Relaxed structures: Bi2Sb2SeTe5

One point defect at a time was put into a sheet of Bi2Sb2SeTe5: Bi-on-Sb antisite; Se-on-Te antisite (next to 1 Bi and 2 Sb). The perfect cell has 20 atoms. Its lattice was held, and the atoms relaxed.

A sheet of Bi2Sb2SeTe5, relaxed in PBE (VASP):
20
Lattice="4.3223 7.5021 0 -8.6445 0 0 0 0 20.4004" pbc="T T F"
Te -2.161 6.177 6.48
Te 2.161 6.177 6.48
Te -4.322 2.543 6.571
Te 0 2.543 6.571
Sb -4.322 5.018 8.231
Sb 0 5.018 8.231
Bi -6.483 1.181 8.295
Bi -2.161 1.181 8.295
Se -4.322 0 10.2
Se 0 0 10.2
Te -2.161 3.751 10.2
Te 2.161 3.751 10.2
Bi -2.161 6.321 12.105
Bi 2.161 6.321 12.105
Sb -4.322 2.484 12.17
Sb 0 2.484 12.17
Te -4.322 4.959 13.829
Te 0 4.959 13.829
Te -6.483 1.326 13.92
Te -2.161 1.326 13.92

A neutral Bi-on-Sb antisite in a sheet of Bi2Sb2SeTe5, 20-atom cell, relaxed in PBE (VASP):
20
Lattice="4.3223 7.5021 0 -8.6445 0 0 0 0 20.4004" pbc="T T F"
Te -4.322 2.534 6.547
Te -2.151 6.187 6.46
Te 2.151 6.187 6.46
Te 0 2.545 6.573
Sb -4.322 5.019 8.152
Sb 0 5.015 8.238
Bi -6.486 1.183 8.299
Bi -2.159 1.183 8.299
Se -4.322 0.001 10.207
Se 0 0.002 10.184
Te -6.463 3.766 10.177
Te -2.181 3.766 10.177
Bi -2.147 6.319 12.127
Bi 2.147 6.319 12.127
Sb -4.322 2.469 12.197
Bi 0 2.466 12.154
Te -4.322 4.958 13.842
Te 0 5.018 13.868
Te -6.423 1.291 13.959
Te -2.221 1.291 13.959

A neutral Se-on-Te antisite (next to 1 Bi and 2 Sb) in a sheet of Bi2Sb2SeTe5, 20-atom cell, relaxed in PBE (VASP):
20
Lattice="4.3223 7.5021 0 -8.6445 0 0 0 0 20.4004" pbc="T T F"
Te -2.161 6.177 6.486
Te 2.161 6.182 6.492
Te -4.317 2.547 6.582
Te -0.006 2.547 6.582
Sb -4.315 5.019 8.241
Sb -0.007 5.019 8.241
Bi -6.483 1.184 8.314
Bi -2.161 1.186 8.31
Se -8.636 0.001 10.212
Se -4.331 0.001 10.212
Te -2.161 3.756 10.233
Te 2.161 3.757 10.203
Bi -2.161 6.343 12.119
Sb -4.364 2.462 12.173
Sb 0.041 2.462 12.173
Bi 2.161 6.319 12.154
Se -6.483 1.336 13.659
Te -4.328 4.949 13.846
Te 0.006 4.949 13.846
Te -2.161 1.324 13.929
